Relaxed structures: Hf2NbSb

In Hf2NbSb, every Sb atom was replaced by As, Sn or Bi. Each began in the structure of Hf2NbSb, and the atoms and the lattice relaxed within its symmetry.

Hf2NbSb (P4/mmm), relaxed in SCAN+rVV10 (VASP):
{"group": "P4/mmm", "cell": {"a": 3.607, "c": 6.169}, "sites": [["Hf", "2g", 0, 0, 0.2442], ["Nb", "1c", 0.5, 0.5, 0], ["Sb", "1d", 0.5, 0.5, 0.5]]}

Hf2NbSb (P4/mmm), relaxed in HISS (our DFT code):
{"group": "P4/mmm", "cell": {"a": 3.627, "c": 6.234}, "sites": [["Hf", "2g", 0, 0, 0.2453], ["Nb", "1c", 0.5, 0.5, 0], ["Sb", "1d", 0.5, 0.5, 0.5]]}

Hf2NbSb (P4/mmm), relaxed in AM05 (SIESTA):
{"group": "P4/mmm", "cell": {"a": 3.605, "c": 6.21}, "sites": [["Hf", "2g", 0, 0, 0.2431], ["Nb", "1c", 0.5, 0.5, 0], ["Sb", "1d", 0.5, 0.5, 0.5]]}

Hf2NbAs (P4/mmm), relaxed in PBEsol (our DFT code):
{"group": "P4/mmm", "cell": {"a": 3.486, "c": 6.041}, "sites": [["As", "1d", 0.5, 0.5, 0.5], ["Hf", "2g", 0, 0, 0.2569], ["Nb", "1c", 0.5, 0.5, 0]]}

Hf2NbAs (P4/mmm), relaxed in rVV10 (VASP):
{"group": "P4/mmm", "cell": {"a": 3.552, "c": 6.214}, "sites": [["As", "1d", 0.5, 0.5, 0.5], ["Hf", "2g", 0, 0, 0.2555], ["Nb", "1c", 0.5, 0.5, 0]]}

Hf2NbAs (P4/mmm), relaxed in SCAN+rVV10 (VASP):
{"group": "P4/mmm", "cell": {"a": 3.489, "c": 6.027}, "sites": [["As", "1d", 0.5, 0.5, 0.5], ["Hf", "2g", 0, 0, 0.2571], ["Nb", "1c", 0.5, 0.5, 0]]}

Hf2NbAs (P4/mmm), relaxed in HSE06 (our DFT code):
{"group": "P4/mmm", "cell": {"a": 3.513, "c": 6.112}, "sites": [["As", "1d", 0.5, 0.5, 0.5], ["Hf", "2g", 0, 0, 0.2562], ["Nb", "1c", 0.5, 0.5, 0]]}

Hf2NbSn (P4/mmm), relaxed in PBEsol (our DFT code):
{"group": "P4/mmm", "cell": {"a": 3.569, "c": 6.324}, "sites": [["Hf", "2g", 0, 0, 0.2388], ["Nb", "1c", 0.5, 0.5, 0], ["Sn", "1d", 0.5, 0.5, 0.5]]}

Hf2NbSn (P4/mmm), relaxed in rVV10 (VASP):
{"group": "P4/mmm", "cell": {"a": 3.636, "c": 6.475}, "sites": [["Hf", "2g", 0, 0, 0.2377], ["Nb", "1c", 0.5, 0.5, 0], ["Sn", "1d", 0.5, 0.5, 0.5]]}

Hf2NbSn (P4/mmm), relaxed in SCAN+rVV10 (VASP):
{"group": "P4/mmm", "cell": {"a": 3.569, "c": 6.319}, "sites": [["Hf", "2g", 0, 0, 0.2383], ["Nb", "1c", 0.5, 0.5, 0], ["Sn", "1d", 0.5, 0.5, 0.5]]}

Hf2NbSn (P4/mmm), relaxed in HSE06 (our DFT code):
{"group": "P4/mmm", "cell": {"a": 3.598, "c": 6.425}, "sites": [["Hf", "2g", 0, 0, 0.237], ["Nb", "1c", 0.5, 0.5, 0], ["Sn", "1d", 0.5, 0.5, 0.5]]}

Hf2NbBi (P4/mmm), relaxed in PBEsol (our DFT code):
{"group": "P4/mmm", "cell": {"a": 3.635, "c": 6.33}, "sites": [["Bi", "1d", 0.5, 0.5, 0.5], ["Hf", "2g", 0, 0, 0.236], ["Nb", "1c", 0.5, 0.5, 0]]}

Hf2NbBi (P4/mmm), relaxed in rVV10 (VASP):
{"group": "P4/mmm", "cell": {"a": 3.703, "c": 6.513}, "sites": [["Bi", "1d", 0.5, 0.5, 0.5], ["Hf", "2g", 0, 0, 0.2337], ["Nb", "1c", 0.5, 0.5, 0]]}

Hf2NbBi (P4/mmm), relaxed in SCAN+rVV10 (VASP):
{"group": "P4/mmm", "cell": {"a": 3.645, "c": 6.275}, "sites": [["Bi", "1d", 0.5, 0.5, 0.5], ["Hf", "2g", 0, 0, 0.2368], ["Nb", "1c", 0.5, 0.5, 0]]}

Hf2NbBi (P4/mmm), relaxed in HISS (our DFT code):
{"group": "P4/mmm", "cell": {"a": 3.662, "c": 6.347}, "sites": [["Bi", "1d", 0.5, 0.5, 0.5], ["Hf", "2g", 0, 0, 0.2383], ["Nb", "1c", 0.5, 0.5, 0]]}

Hf2NbBi (P4/mmm), relaxed in HSE06 (our DFT code):
{"group": "P4/mmm", "cell": {"a": 3.667, "c": 6.365}, "sites": [["Bi", "1d", 0.5, 0.5, 0.5], ["Hf", "2g", 0, 0, 0.2375], ["Nb", "1c", 0.5, 0.5, 0]]}

Hf2NbBi (P4/mmm), relaxed in AM05 (SIESTA):
{"group": "P4/mmm", "cell": {"a": 3.638, "c": 6.371}, "sites": [["Bi", "1d", 0.5, 0.5, 0.5], ["Hf", "2g", 0, 0, 0.2341], ["Nb", "1c", 0.5, 0.5, 0]]}

Hf2NbBi (P4/mmm), held on the lattice of Hf2NbSb, relaxed in r2SCAN (our DFT code):
{"group": "P4/mmm", "cell": {"a": 3.636, "c": 6.243}, "sites": [["Bi", "1d", 0.5, 0.5, 0.5], ["Hf", "2g", 0, 0, 0.2385], ["Nb", "1c", 0.5, 0.5, 0]]}

Hf2NbBi (P4/mmm), held on the lattice of Hf2NbSb, relaxed in PBEsol (our DFT code):
{"group": "P4/mmm", "cell": {"a": 3.602, "c": 6.187}, "sites": [["Bi", "1d", 0.5, 0.5, 0.5], ["Hf", "2g", 0, 0, 0.2378], ["Nb", "1c", 0.5, 0.5, 0]]}

Hf2NbBi (P4/mmm), held on the lattice of Hf2NbSb, relaxed in rVV10 (VASP):
{"group": "P4/mmm", "cell": {"a": 3.671, "c": 6.331}, "sites": [["Bi", "1d", 0.5, 0.5, 0.5], ["Hf", "2g", 0, 0, 0.2365], ["Nb", "1c", 0.5, 0.5, 0]]}

Hf2NbBi (P4/mmm), held on the lattice of Hf2NbSb, relaxed in SCAN+rVV10 (VASP):
{"group": "P4/mmm", "cell": {"a": 3.607, "c": 6.169}, "sites": [["Bi", "1d", 0.5, 0.5, 0.5], ["Hf", "2g", 0, 0, 0.2378], ["Nb", "1c", 0.5, 0.5, 0]]}

Hf2NbBi (P4/mmm), held on the lattice of Hf2NbSb, relaxed in HSE06 (our DFT code):
{"group": "P4/mmm", "cell": {"a": 3.633, "c": 6.242}, "sites": [["Bi", "1d", 0.5, 0.5, 0.5], ["Hf", "2g", 0, 0, 0.2388], ["Nb", "1c", 0.5, 0.5, 0]]}
